Relaxed structures: Hf3Sn2Se5Te5

One point defect at a time was put into Hf3Sn2Se5Te5: Se vacancy (site 2 of 5); Hf vacancy (site 3 of 3). The perfect cell has 30 atoms. Its lattice was held, and the atoms relaxed.

Hf3Sn2Se5Te5 (P1), relaxed in r2SCAN+D3(BJ):
30
Lattice="0.0721 3.8741 6.6295 -0.0721 3.8741 -6.6295 -16.9869 -1.9371 -0.191" pbc="T T T"
Hf -17.002 1.938 -6.783
Se -14.743 1.937 -5.347
Te -4.679 3.874 -4.782
Te -15.886 0.001 -1.989
Te -12.469 1.937 -2.018
Te -15.886 3.875 -1.989
Se -9.015 -0.001 -1.76
Se -9.015 3.873 -1.76
Se -5.668 1.936 -1.549
Se -2.229 3.875 -1.452
Se -5.668 5.81 -1.549
Hf -10.142 1.936 -0.341
Hf -10.142 5.81 -0.341
Hf -13.591 0 -0.185
Hf -16.93 1.938 -0.154
Hf -13.591 3.874 -0.185
Sn -6.827 -0.001 -0.017
Sn -6.827 3.873 -0.017
Sn -3.413 1.937 0.051
Sn -3.413 5.812 0.051
Se -14.671 1.937 1.282
Se -8.098 1.936 1.408
Se -8.098 5.81 1.408
Te -11.304 0 1.496
Te -11.304 3.874 1.496
Te -4.607 3.874 1.848
Te -1.046 1.939 1.851
Te -1.046 5.813 1.851
Te -12.397 1.937 4.611
Se -2.157 3.875 5.178

Hf3Sn2Se5Te5 (P1), relaxed in rVV10:
30
Lattice="0.0688 3.8978 6.5216 -0.0688 3.8978 -6.5216 -17.4862 -1.9489 -0.1739" pbc="T T T"
Hf -17.474 1.949 -6.656
Se -15.156 1.949 -5.192
Te -4.806 3.899 -4.533
Te -16.308 0 -1.997
Te -12.859 1.948 -2.025
Te -16.308 3.898 -1.997
Se -9.348 0.002 -1.82
Se -9.348 3.9 -1.82
Se -5.916 1.946 -1.575
Se -5.916 5.844 -1.575
Se -2.19 3.898 -1.518
Hf -10.443 1.951 -0.393
Hf -10.443 5.849 -0.393
Hf -13.994 0 -0.163
Hf -13.994 3.898 -0.163
Hf -17.405 1.949 -0.134
Sn -3.487 1.948 -0.004
Sn -3.487 5.846 -0.004
Sn -7.012 -0.001 0.091
Sn -7.012 3.897 0.091
Se -15.087 1.949 1.33
Te -11.645 0.001 1.495
Se -8.435 1.948 1.464
Te -11.645 3.899 1.495
Se -8.435 5.846 1.464
Te -1.024 1.949 1.87
Te -1.024 5.847 1.87
Te -4.737 3.899 1.989
Te -12.79 1.948 4.496
Se -2.121 3.898 5.003

A neutral Se vacancy (site 2 of 5) in Hf3Sn2Se5Te5 (P1), 30-atom cell, relaxed in r2SCAN+D3(BJ):
29
Lattice="0.0721 3.8741 6.6295 -0.0721 3.8741 -6.6295 -16.9869 -1.9371 -0.191" pbc="T T T"
Hf -17.014 1.932 -6.606
Se -14.704 1.943 -5.266
Te -4.918 3.782 -4.377
Te -12.589 1.944 -2.031
Se -9.173 3.861 -2.02
Te -15.949 0 -1.827
Te -15.959 3.874 -1.814
Se -2.269 3.758 -1.178
Hf -10.119 1.935 -0.505
Hf -10.104 5.814 -0.535
Sn -6.834 0.05 -0.324
Sn -6.829 3.824 -0.332
Hf -13.573 0.001 -0.14
Hf -13.558 3.874 -0.13
Hf -16.945 1.942 0.025
Sn -3.218 5.81 0.217
Sn -3.285 1.936 0.648
Se -7.997 5.808 1.074
Se -8.061 1.941 1.16
Te -11.226 -0.013 1.398
Se -14.63 1.932 1.364
Te -11.23 3.887 1.41
Te -1.016 5.811 2.069
Te -0.92 1.937 2.156
Te -4.845 3.965 2.253
Se -5.175 1.938 3.839
Te -12.513 1.931 4.593
Se -9.107 3.887 4.605
Se -2.199 3.989 5.452

A neutral Se vacancy (site 2 of 5) in Hf3Sn2Se5Te5 (P1), 30-atom cell, relaxed in rVV10:
29
Lattice="0.0688 3.8978 6.5216 -0.0688 3.8978 -6.5216 -17.4862 -1.9489 -0.1739" pbc="T T T"
Hf -17.532 1.938 -6.631
Se -15.183 1.945 -5.165
Te -4.977 3.718 -4.007
Te -16.328 -0.005 -1.952
Te -12.893 1.946 -1.997
Te -16.317 3.889 -1.938
Se -9.437 3.893 -1.914
Se -2.155 3.809 -1.476
Hf -10.39 1.945 -0.397
Hf -10.391 5.851 -0.407
Sn -3.364 5.85 -0.161
Hf -13.997 -0.004 -0.128
Hf -17.467 1.945 -0.106
Hf -13.989 3.893 -0.121
Sn -6.985 0.014 0.026
Sn -7.025 3.892 -0.044
Sn -3.468 1.942 0.311
Se -15.116 1.943 1.356
Se -8.372 1.96 1.395
Se -8.373 5.841 1.363
Te -11.64 -0.001 1.485
Te -11.633 3.897 1.488
Te -1.087 5.841 1.907
Te -1.029 1.939 1.971
Te -4.843 4.102 2.416
Se -5.54 2 3.866
Te -12.828 1.945 4.524
Se -9.358 3.902 4.619
Se -2.07 3.972 5.034

A neutral Hf vacancy (site 3 of 3) in Hf3Sn2Se5Te5 (P1), 30-atom cell, relaxed in r2SCAN+D3(BJ) (doubtful: the cell, or its vacuum, may be too small for this result):
29
Lattice="0.0721 3.8741 6.6295 -0.0721 3.8741 -6.6295 -16.9869 -1.9371 -0.191" pbc="T T T"
Hf -16.913 1.958 -6.749
Se -14.763 1.955 -5.411
Te -4.715 3.896 -4.609
Te -12.306 2.473 -2.26
Te -16.011 0 -2.063
Te -15.946 3.876 -1.98
Se -8.872 0 -1.793
Se -8.852 3.873 -1.784
Se -5.588 1.921 -1.423
Se -5.596 5.825 -1.412
Se -2.261 3.912 -1.289
Hf -10.091 1.913 -0.414
Hf -10.088 5.834 -0.41
Hf -16.839 1.918 -0.122
Hf -13.675 3.876 -0.065
Sn -6.859 3.868 0.03
Sn -6.823 0.004 0.086
Sn -3.4 1.938 0.187
Sn -3.456 5.81 0.225
Te -11.827 -0.001 0.607
Se -14.689 1.921 1.217
Se -8.164 1.915 1.442
Se -8.157 5.831 1.44
Te -11.259 3.873 1.455
Te -1.042 1.941 1.91
Te -4.686 3.85 1.992
Te -0.974 5.81 1.97
Te -12.231 1.402 4.37
Se -2.188 3.838 5.342

A neutral Hf vacancy (site 3 of 3) in Hf3Sn2Se5Te5 (P1), 30-atom cell, relaxed in rVV10 (doubtful: the cell, or its vacuum, may be too small for this result):
29
Lattice="0.0688 3.8978 6.5216 -0.0688 3.8978 -6.5216 -17.4862 -1.9489 -0.1739" pbc="T T T"
Hf -17.374 1.967 -6.612
Se -15.19 1.992 -5.269
Te -4.834 3.964 -4.397
Te -12.702 2.459 -2.24
Te -16.446 0 -2.079
Te -16.385 3.901 -1.986
Se -9.167 3.898 -1.831
Se -5.78 1.918 -1.483
Se -5.773 5.873 -1.427
Se -2.247 3.952 -1.347
Hf -10.386 1.912 -0.439
Hf -10.375 5.878 -0.426
Hf -17.303 1.933 -0.092
Hf -14.075 3.9 -0.023
Sn -7.086 3.886 0.048
Sn -3.471 1.955 0.108
Sn -7.022 0.009 0.173
Sn -3.547 5.843 0.217
Te -12.192 -0.002 0.591
Se -15.118 1.908 1.25
Se -8.488 1.936 1.49
Te -11.61 3.897 1.481
Se -8.467 5.856 1.494
Te -1.059 1.953 1.921
Te -0.971 5.846 2.022
Te -4.821 3.826 2.069
Te -12.627 1.447 4.289
Se -9.091 3.896 4.695
Se -2.185 3.847 5.181
